Computed properties of Pd5Cd (C2/m)

Pd5Cd was modelled from Pd5Zn (C2/m) by replacing Zn by Ag, then replacing Ag by Cd.

How was it computed?
Our DFT code relaxed the cell in r2SCAN, with our DFT code's soft PAW datasets, plane waves to 500 eV, Gaussian smearing of 0.1 eV. A copy was also relaxed with the hybrid HSE06 (our DFT code), PBEsol (our DFT code) and the machine-learned potential PET-OMat-S.

Computing times, on virtual CPUs of a shared AMD EPYC server
Method | k-points | One run
r2SCAN (our DFT code) | 10×10×9 | 2.1 min on 1 CPU
r2SCAN (VASP) | 10×10×9 | not given
PBEsol (our DFT code) | 10×10×9 | 74 s on 1 CPU
rMS-RPBEl (VASP) | 10×10×9 | not given
r2SCAN+SOC (our DFT code) | 10×10×9 | 2.5 min on 4 CPUs
HSE06 (our DFT code) | 8×8×7 | 76 s on 6 CPUs
PET-OMat-S | n/a | under 1 s on 1 CPU
One run is the wall time to compute the 6-atom cell from scratch, at fixed geometry with those k-points, plus any analysis of its bands, orbitals and charges, which differs between methods.

HSE06 tends to make a metal's bands too wide and its moments too large, so a GGA is often nearer to measurement. The density of states is a broadened average over interpolated bands, and can be 20% or more from the value at the Fermi level itself.

Where are the atoms?
{"space_group": "C2/m (No. 12)", "abc_angstrom": [4.855, 8.403, 4.855], "angles": [90, 109.79, 90], "sites": [["Cd", "2d", 0, 0.5, 0.5], ["Pd", "2a", 0, 0, 0], ["Pd", "4g", 0, 0.3308, 0], ["Pd", "4h", 0, 0.1658, 0.5]]}

What does the calculation predict?
Property | r2SCAN | HSE06 | PBEsol | PET-OMat-S
Formation energy (eV/atom) | −0.208 | −0.274 | −0.178 | −0.184
Volume per atom (Å³) | 15.53 | 15.61 | 15.14 | 16.01
Bulk modulus (GPa) | n/a | n/a | n/a | 142
Density of states at E_F (states/eV per atom) | 1.29 | 0.86 | 1.36 | n/a
Highest phonon at Γ (cm⁻¹) | n/a | n/a | 221 | 199

It has no band gap in r2SCAN, and the states at the Fermi level are mainly Pd d. It has none in HSE06 either.

What is known of its stability?
At 0 K, PBEsol finds no imaginary vibration at the zone centre.